Monoclinic LiNiO2 from first principles

This crystal was derived from NaNiO2 (P21/c) by replacing Na by Li.

How was it computed?
r2SCAN: meta-GGA DFT, gave the structure
HSE06: hybrid DFT, relaxed for itself
PBEsol: plane-wave DFT, relaxed for itself

Computing times, on virtual CPUs of a shared AMD EPYC server
Method | k-points | One run
r2SCAN | 8×13×8 | 2 min on 1 CPU
PBEsol | 8×13×8 | 74 s on 1 CPU
HSE06 | 3×5×3 | 48 s on 1 CPU
PBEsol+DMFT (w2dynamics) | 12×8×8 | not given
One run is the wall time to compute the 8-atom cell from scratch, at fixed geometry with those k-points, plus any analysis of its bands, orbitals and charges, which differs between methods. Semilocal runs correct the energies, forces and stresses of HSE06 for a coarse k-mesh, and a single run's time leaves them out. DMFT's k-points and times are for primitive cells, which can have fewer atoms, and one run covers its bands and all the iterations of its loop.

The HSE06 k-mesh is coarse, which can put its gap about 0.05 eV off. Bulk LiNiO2 was computed with parallel spins. At its relaxed geometry under PBEsol, the lower of two antiparallel starts ends within 15 meV per magnetic atom, so the true order is left open.

Where are the atoms?
The crystal is monoclinic (P21/c). Its primitive cell in JSON:
{"lattice_angstrom": [[4.9106, 0.0, -0.0801], [0.0, 2.9163, 0.0], [-1.3904, 0.0, 4.6793]], "species": ["O", "O", "O", "O", "Li", "Li", "Ni", "Ni"], "fractional": [[0.2772, 0.0511, 0.7539], [0.7228, 0.9489, 0.2461], [0.7228, 0.5511, 0.7461], [0.2772, 0.4489, 0.2539], [0.0, 0.0, 0.0], [0.0, 0.5, 0.5], [0.5, 0.0, 0.5], [0.5, 0.5, 0.0]]}

What does the calculation predict?
Property | r2SCAN | HSE06 | PBEsol
Band gap (eV) | 0.30 | 2.14 | 0.00
Formation energy (eV/atom) | −1.555 | −1.526 | −1.336
Spin moment per atom (μB) | 0.25 | 0.25 | 0.25
Volume per atom (Å³) | 8.34 | 8.31 | 8.31
Bulk modulus (GPa) | n/a | n/a | 132

In r2SCAN the valence edge is mainly O p and Ni d; the conduction edge is mainly Ni d and O p. Dynamical mean-field theory (PBEsol+DMFT in w2dynamics; U = 8.9 eV and J = 0.93 eV on Ni d; a static U of 8 eV on O p) describes the paramagnet at 600 K. Such results depend on U and J, and a gap is typically 0.6 eV off. The paramagnet is an insulator, whose states are 55% Ni d just below the gap and 49% just above. It has a gap of about 0.3 eV and unscreened d moments of up to 1.0 μB.

What has been measured?
A sample of this composition has been made, with a cell that fits R-3m (Toma et al., 2020).

What is known of its stability?
At 0 K, r2SCAN finds no imaginary vibration at the zone centre.